Relaxed structures: Pt4Ni2Ge3

In Pt4Ni2Ge3, every Ni atom was replaced by Co or Pd. Each began in the structure of Pt4Ni2Ge3, and the atoms and the lattice relaxed within its symmetry.

Pt4Ni2Ge3 (Amm2), relaxed in PBE (GPAW):
{"group": "Amm2", "cell": {"a": 3.564, "b": 11.169, "c": 6.609}, "sites": [["Ge", "2b", 0.5, 0, 0.0056], ["Ge", "4d", 0, 0.1706, 0.4925], ["Ni", "4d", 0, 0.1319, 0.1324], ["Pt", "2a", 0, 0, 0.7303], ["Pt", "2b", 0.5, 0, 0.3794], ["Pt", "4e", 0.5, 0.2029, 0.8175]]}

Pt4Pd2Ge3 (Amm2), relaxed in PBE (GPAW):
{"group": "Amm2", "cell": {"a": 3.485, "b": 11.749, "c": 6.865}, "sites": [["Ge", "2b", 0.5, 0, 0.9965], ["Ge", "4d", 0, 0.1678, 0.4984], ["Pd", "4d", 0, 0.1373, 0.1391], ["Pt", "2a", 0, 0, 0.7189], ["Pt", "2b", 0.5, 0, 0.3806], ["Pt", "4e", 0.5, 0.1943, 0.8146]]}

Pt4Pd2Ge3 (Amm2), held on the lattice of Pt4Ni2Ge3, relaxed in PBE (GPAW):
{"group": "Amm2", "cell": {"a": 3.565, "b": 11.169, "c": 6.608}, "sites": [["Ge", "2b", 0.5, 0, 0.9984], ["Ge", "4d", 0, 0.1673, 0.497], ["Pd", "4d", 0, 0.1325, 0.1336], ["Pt", "2a", 0, 0, 0.7311], ["Pt", "2b", 0.5, 0, 0.3903], ["Pt", "4e", 0.5, 0.1995, 0.8095]]}
